Relaxed structures: LiBC

Hydrostatic pressure was applied to LiBC. The atoms and the lattice relaxed at each pressure.

LiBC (P63/mmc), relaxed in PBEsol (VASP):
{"group": "P6_3/mmc", "cell": {"a": 2.74, "c": 6.949}, "sites": [["B", "2c", "1/3", "2/3", 0.25], ["C", "2d", "1/3", "2/3", 0.75], ["Li", "2a", 0, 0, 0]]}

LiBC (P63/mmc), relaxed in PW91 (GPAW):
{"group": "P6_3/mmc", "cell": {"a": 2.748, "c": 7.084}, "sites": [["B", "2c", "1/3", "2/3", 0.25], ["C", "2d", "1/3", "2/3", 0.75], ["Li", "2a", 0, 0, 0]]}

LiBC (P63/mmc), relaxed in PBE+D3 (SIESTA):
{"group": "P6_3/mmc", "cell": {"a": 2.758, "c": 6.914}, "sites": [["B", "2c", "1/3", "2/3", 0.25], ["C", "2d", "1/3", "2/3", 0.75], ["Li", "2a", 0, 0, 0]]}

LiBC (P63/mmc), at 3 GPa, relaxed in PBEsol (VASP):
{"group": "P6_3/mmc", "cell": {"a": 2.73, "c": 6.846}, "sites": [["B", "2c", "1/3", "2/3", 0.25], ["C", "2d", "1/3", "2/3", 0.75], ["Li", "2a", 0, 0, 0]]}

LiBC (P63/mmc), at 3 GPa, relaxed in PW91 (GPAW):
{"group": "P6_3/mmc", "cell": {"a": 2.737, "c": 6.981}, "sites": [["B", "2c", "1/3", "2/3", 0.25], ["C", "2d", "1/3", "2/3", 0.75], ["Li", "2a", 0, 0, 0]]}

LiBC (P63/mmc), at 3 GPa, relaxed in r2SCAN (VASP):
{"group": "P6_3/mmc", "cell": {"a": 2.729, "c": 6.875}, "sites": [["B", "2c", "1/3", "2/3", 0.25], ["C", "2d", "1/3", "2/3", 0.75], ["Li", "2a", 0, 0, 0]]}

LiBC (P63/mmc), at 3 GPa, relaxed in PBE+D3 (SIESTA):
{"group": "P6_3/mmc", "cell": {"a": 2.747, "c": 6.796}, "sites": [["B", "2c", "1/3", "2/3", 0.25], ["C", "2d", "1/3", "2/3", 0.75], ["Li", "2a", 0, 0, 0]]}

LiBC (P63/mmc), at 6 GPa, relaxed in PBEsol (VASP):
{"group": "P6_3/mmc", "cell": {"a": 2.72, "c": 6.751}, "sites": [["B", "2c", "1/3", "2/3", 0.25], ["C", "2d", "1/3", "2/3", 0.75], ["Li", "2a", 0, 0, 0]]}

LiBC (P63/mmc), at 6 GPa, relaxed in PW91 (GPAW):
{"group": "P6_3/mmc", "cell": {"a": 2.727, "c": 6.885}, "sites": [["B", "2c", "1/3", "2/3", 0.25], ["C", "2d", "1/3", "2/3", 0.75], ["Li", "2a", 0, 0, 0]]}

LiBC (P63/mmc), at 6 GPa, relaxed in r2SCAN (VASP):
{"group": "P6_3/mmc", "cell": {"a": 2.719, "c": 6.771}, "sites": [["B", "2c", "1/3", "2/3", 0.25], ["C", "2d", "1/3", "2/3", 0.75], ["Li", "2a", 0, 0, 0]]}

LiBC (P63/mmc), at 6 GPa, relaxed in PBE+D3 (SIESTA):
{"group": "P6_3/mmc", "cell": {"a": 2.736, "c": 6.701}, "sites": [["B", "2c", "1/3", "2/3", 0.25], ["C", "2d", "1/3", "2/3", 0.75], ["Li", "2a", 0, 0, 0]]}

LiBC (P63/mmc), at 12 GPa, relaxed in PBEsol (VASP):
{"group": "P6_3/mmc", "cell": {"a": 2.702, "c": 6.581}, "sites": [["B", "2c", "1/3", "2/3", 0.25], ["C", "2d", "1/3", "2/3", 0.75], ["Li", "2a", 0, 0, 0]]}

LiBC (P63/mmc), at 12 GPa, relaxed in PW91 (GPAW):
{"group": "P6_3/mmc", "cell": {"a": 2.709, "c": 6.716}, "sites": [["B", "2c", "1/3", "2/3", 0.25], ["C", "2d", "1/3", "2/3", 0.75], ["Li", "2a", 0, 0, 0]]}

LiBC (P63/mmc), at 12 GPa, relaxed in r2SCAN (VASP):
{"group": "P6_3/mmc", "cell": {"a": 2.701, "c": 6.621}, "sites": [["B", "2c", "1/3", "2/3", 0.25], ["C", "2d", "1/3", "2/3", 0.75], ["Li", "2a", 0, 0, 0]]}

LiBC (P63/mmc), at 12 GPa, relaxed in PBE+D3 (SIESTA):
{"group": "P6_3/mmc", "cell": {"a": 2.717, "c": 6.519}, "sites": [["B", "2c", "1/3", "2/3", 0.25], ["C", "2d", "1/3", "2/3", 0.75], ["Li", "2a", 0, 0, 0]]}
